Relaxed structures: CaPd2As2

In CaPd2As2, every As atom was replaced by Si, P or Ge. Each began in the structure of CaPd2As2, and the atoms and the lattice relaxed within its symmetry.

CaPd2P2 (I4/mmm), relaxed in PBE (VASP):
{"group": "I4/mmm", "cell": {"a": 4.187, "c": 9.69}, "sites": [["Ca", "2a", 0, 0, 0], ["P", "4e", 0, 0, 0.3869], ["Pd", "4d", 0, 0.5, 0.25]]}

CaPd2Ge2 (I4/mmm), relaxed in PBE (VASP):
{"group": "I4/mmm", "cell": {"a": 4.351, "c": 10.193}, "sites": [["Ca", "2a", 0, 0, 0], ["Ge", "4e", 0, 0, 0.3758], ["Pd", "4d", 0, 0.5, 0.25]]}

CaPd2P2 (I4/mmm), held on the lattice of CaPd2As2, relaxed in PBE (VASP):
{"group": "I4/mmm", "cell": {"a": 4.359, "c": 10.242}, "sites": [["Ca", "2a", 0, 0, 0], ["P", "4e", 0, 0, 0.385], ["Pd", "4d", 0, 0.5, 0.25]]}
